Relaxed structures: MgRh2O4

In MgRh2O4, every Rh atom was replaced by Cr, Co or In. Each began in the structure of MgRh2O4, and the atoms and the lattice relaxed within its symmetry.

MgCo2O4 (Fd-3m), relaxed in PBEsol (GPAW):
{"group": "Fd-3m", "origin": 2, "cell": {"a": 8.091}, "sites": [["Co", "16c", 0, 0, 0], ["Mg", "8b", 0.125, 0.125, 0.625], ["O", "32e", 0.0148, 0.0148, 0.2352]]}

MgIn2O4 (Fd-3m), held on the lattice of MgRh2O4, relaxed in PBEsol (GPAW):
{"group": "Fd-3m", "origin": 2, "cell": {"a": 8.563}, "sites": [["In", "16c", 0, 0, 0], ["Mg", "8b", 0.125, 0.125, 0.625], ["O", "32e", 0.0037, 0.0037, 0.2463]]}
